Crystal record: Na2InGaH4 (Amm2)

This crystal was modelled from KGaH2 (Cmcm) by replacing 50% of the Ga by In in an ordered pattern, then replacing K by Na.

How was it computed?
r2SCAN: meta-GGA DFT (our DFT code), gave the structure
HSE06: hybrid DFT (VASP), at the r2SCAN geometry
PBEsol: plane-wave DFT (our DFT code), relaxed for itself

Computing times, on virtual CPUs of a shared AMD EPYC server
Method | k-points | One run
r2SCAN (our DFT code) | 5×5×6 | 34 s on 1 CPU
PBEsol (our DFT code) | 5×5×6 | 18 s on 1 CPU
r2SCAN+D4 (our DFT code) | 5×5×6 | 1.7 min on 1 CPU
TASK (GPAW) | 5×5×6 | not given
HISS (our DFT code) | 3×3×3 | 31 s on 1 CPU
HSE06 (VASP) | 3×3×3 | not given
One run is the wall time to compute the 8-atom cell from scratch, at fixed geometry with those k-points, plus any analysis of its bands, orbitals and charges, which differs between methods.

Where are the atoms?
data_Na2InGaH4
_symmetry_space_group_name_H-M 'Amm2'
_symmetry_Int_Tables_number 38
_cell_length_a 4.578
_cell_length_b 4.978
_cell_length_c 11.335
_cell_angle_alpha 90
_cell_angle_beta 90
_cell_angle_gamma 90
loop_
_atom_site_label
_atom_site_fract_x
_atom_site_fract_y
_atom_site_fract_z
H1 0.5 0.2654 0.3381
H2 0 0.2519 0.1563
Na1 0.5 0 0.1611
Na2 0 0 0.8394
In1 0.5 0 0.448
Ga1 0 0 0.5629

Na has 6 H at 2.40 to 2.61 Å.

What does the calculation predict?
Property | r2SCAN | HSE06 | PBEsol
Band gap (eV) | 1.20 | 1.59 | 0.89
Formation energy (eV/atom) | −0.151 | n/a | −0.093
Volume per atom (Å³) | 16.14 | n/a | 15.76
Harmonic-mean electron mass (m_e) | n/a | n/a | 0.121
Harmonic-mean hole mass (m_e) | 0.25 | n/a | 0.24

In r2SCAN the valence edge is mainly Ga p and In p. TASK in the program GPAW disagrees on the harmonic-mean electron mass, giving 0.383 m_e. Local-orbital optB88-vdW in the program CP2K has no result, as its relaxation didn't settle in 14 steps. The cohesive energies that follow leave out zero-point motion and spin-orbit coupling. Auxiliary-field quantum Monte Carlo (AFQMC, in our DFT code with VASP) gives a cohesive energy of 2.26 ± 0.08 eV/atom at the r2SCAN geometry, while PBEsol gives 2.27, r2SCAN gives 2.22, Hartree-Fock gives 1.49 and the RPA on Hartree-Fock's orbitals gives 2.07.

What is known of its stability?
At 0 K, r2SCAN finds it unstable, with imaginary vibration at the zone centre (down to 48i cm⁻¹).